Monoclinic HfZr3Pt4Ga2Bi2 from first principles

HfZr3Pt4Ga2Bi2 was derived from Zr2Pt2GaBi (I-42d) by replacing 25% of the Zr by Hf in an ordered pattern.

How was it computed?
The geometry is from HSE06 (420 eV cutoff) under symmetry constraints. Values from r2SCAN and the machine-learned potential PET-OMAD-S follow a separate relaxation.

Computing times, on virtual CPUs of a shared AMD EPYC server
Method | k-points | One run
HSE06 | 5×5×5 | 2.1 min on 8 CPUs
r2SCAN | 5×5×5 | 2.3 min on 2 CPUs
r2SCAN+D3(BJ)-ATM | 5×5×5 | 2.1 min on 1 CPU
DD-RSH-CAM | 3×3×3 | 2.2 min on 2 CPUs
PET-OMAD-S | n/a | under 1 s on 1 CPU
One run is the wall time to compute the 12-atom cell from scratch, at fixed geometry with those k-points, plus any analysis of its bands, orbitals and charges, which differs between methods. One run of DD-RSH-CAM leaves out the run for its permittivity.

Spin-orbit coupling is left out of the properties listed below, though the crystal holds Bi and Pt.

Where are the atoms?
The crystal is monoclinic (C2). Its primitive cell in POSCAR format:
HfZr3Pt4Ga2Bi2
1.0
-2.5519 7.3089 0.004
-7.7416 0.0012 -0.004
5.1491 -3.6518 4.4759
Ga Hf Zr Pt Bi
2 1 3 4 2
Direct
0.7501 0.2501 0.5
0.9998 0.9998 0
0.9941 0.4941 0.5
0.5061 0.0061 0.5
0.7558 0.7558 0
0.2438 0.2438 0
0.6396 0.6247 0.5136
0.3732 0.8868 0.011
0.1111 0.126 0.4864
0.8758 0.3622 0.989
0.2506 0.7506 0.5
0.4999 0.4999 0

What does the calculation predict?
Band gap (eV): HSE06 gives 1.24, r2SCAN gives 1.04
Formation energy (eV/atom): HSE06 gives −1.062, r2SCAN gives −0.980, PET-OMAD-S gives −0.857
Volume per atom (Å³): HSE06 gives 21.10, r2SCAN gives 21.27, PET-OMAD-S gives 20.86
Bulk modulus (GPa): PET-OMAD-S gives 136
Harmonic-mean electron mass (m_e): HSE06 gives 0.692, r2SCAN gives 0.788
Harmonic-mean hole mass (m_e): HSE06 gives 0.40, r2SCAN gives 0.42

In HSE06 the gap is direct.

What is known of its stability?
At 0 K, PET-OMAD-S finds no imaginary vibration at the zone centre.